Relaxed structures: CsThS2F

Films of CsThS2F with (010) faces were cut to different thicknesses. Each has the bulk's composition, and bare surfaces. Indices refer to the conventional cell of the ordered crystal (P21/m). The in-plane lattice was held at the bulk's, and all atoms relaxed.

CsThS2F (P21/m), relaxed in HSE06 (VASP):
{"group": "P2_1/m", "cell": {"a": 8.457, "b": 4.204, "c": 9.467, "beta": 107.77}, "sites": [["Cs", "2e", 0.2141, 0.75, 0.3057], ["F", "2e", 0.0509, 0.75, 0.772], ["S", "2e", 0.3319, 0.25, 0.6411], ["S", "2e", 0.3325, 0.25, 0.0315], ["Th", "2e", 0.321, 0.75, 0.8244]]}

The (010) surface of CsThS2F (P21/m), 4.2 Å film, relaxed in HSE06 (VASP):
10
Lattice="9.4674 -0.0364 0 -2.5496 8.0619 0 0 0 15.0899" pbc="T T F"
Cs 2.482 2.394 5.774
S 8.345 3.389 5.843
F -1.108 7.646 6.265
S 2.123 5.648 6.862
Th -0.386 5.73 7.004
Th 7.304 2.296 8.085
S 4.795 2.377 8.228
F 8.026 0.379 8.825
S -1.427 4.636 9.247
Cs 4.436 5.632 9.316

The (010) surface of CsThS2F (P21/m), 4.2 Å film, relaxed in PBEsol (VASP):
10
Lattice="9.2761 -0.0003 0 -2.4682 7.9193 0 0 0 15.0899" pbc="T T F"
Cs 2.434 2.446 5.757
S -1.065 3.435 5.846
F -1.121 7.626 6.315
S 2.094 5.596 6.927
Th -0.412 5.713 7.064
Th 7.22 2.206 8.025
S 4.713 2.323 8.163
F 7.929 0.293 8.775
S 7.873 4.484 9.244
Cs 4.374 5.473 9.332

The (010) surface of CsThS2F (P21/m), 4.2 Å film, relaxed in r2SCAN (VASP):
10
Lattice="9.44 -0.0094 0 -2.5196 7.9868 0 0 0 15.0899" pbc="T T F"
Cs 2.481 2.425 5.738
S 8.327 3.455 5.822
F -1.147 7.674 6.344
S 2.109 5.674 6.887
Th -0.407 5.746 7.063
Th 7.328 2.231 8.027
S 4.811 2.304 8.203
F 8.067 0.303 8.746
S -1.407 4.522 9.268
Cs 4.439 5.552 9.352

The (010) surface of CsThS2F (P21/m), 8.4 Å film, relaxed in HSE06 (VASP):
20
Lattice="9.4674 -0.0364 0 -2.5496 8.0619 0 0 0 19.2697" pbc="T T F"
F 8.197 1.794 5.109
Cs 1.994 1.616 6.252
Th 7.236 2.964 6.635
S 7.425 5.553 6.71
S 1.955 4.982 6.907
S 5.314 2.286 8.295
F -0.067 7.792 8.442
Th 0.103 5.605 8.546
S -0.528 2.714 8.597
Cs 4.534 6.205 8.658
Cs 2.384 1.82 10.612
Th 6.815 2.421 10.724
S 7.445 5.311 10.673
F 6.985 0.233 10.827
S 1.604 5.74 10.975
S 4.963 3.044 12.363
S -0.507 2.472 12.56
Th -0.318 5.062 12.635
Cs 4.924 6.409 13.018
F -1.279 6.232 14.16

The (010) surface of CsThS2F (P21/m), 8.4 Å film, relaxed in PBEsol (VASP):
20
Lattice="9.2761 -0.0003 0 -2.4682 7.9193 0 0 0 19.2697" pbc="T T F"
F 8.174 1.822 5.128
Cs 1.967 1.523 6.297
Th 7.126 2.988 6.592
S 7.304 5.569 6.778
S 1.95 4.804 6.949
S 5.194 2.345 8.244
F 0.071 7.691 8.5
S -0.515 2.65 8.594
Th 0.139 5.505 8.612
Cs 4.458 6.048 8.71
Cs 2.35 1.871 10.56
Th 6.669 2.414 10.657
S 7.323 5.269 10.675
F 6.737 0.228 10.769
S 1.614 5.574 11.026
S 4.858 3.115 12.321
S -0.496 2.35 12.492
Th -0.318 4.931 12.678
Cs 4.841 6.395 12.973
F -1.366 6.097 14.142

The (010) surface of CsThS2F (P21/m), 8.4 Å film, relaxed in r2SCAN (VASP):
20
Lattice="9.44 -0.0094 0 -2.5196 7.9868 0 0 0 19.2697" pbc="T T F"
F 8.262 1.755 5.168
Cs 1.918 1.508 6.201
Th 7.174 2.934 6.613
S 7.422 5.528 6.696
S 2 4.895 6.894
S 5.271 2.274 8.312
F -0.016 7.712 8.415
Th 0.137 5.521 8.535
S -0.553 2.641 8.583
Cs 4.541 6.206 8.701
Cs 2.379 1.772 10.569
Th 6.784 2.456 10.735
S 7.474 5.336 10.687
F 6.937 0.265 10.855
S 1.65 5.704 10.958
S 4.92 3.082 12.375
S -0.502 2.449 12.574
Th -0.254 5.043 12.657
Cs 5.003 6.469 13.069
F -1.342 6.222 14.102
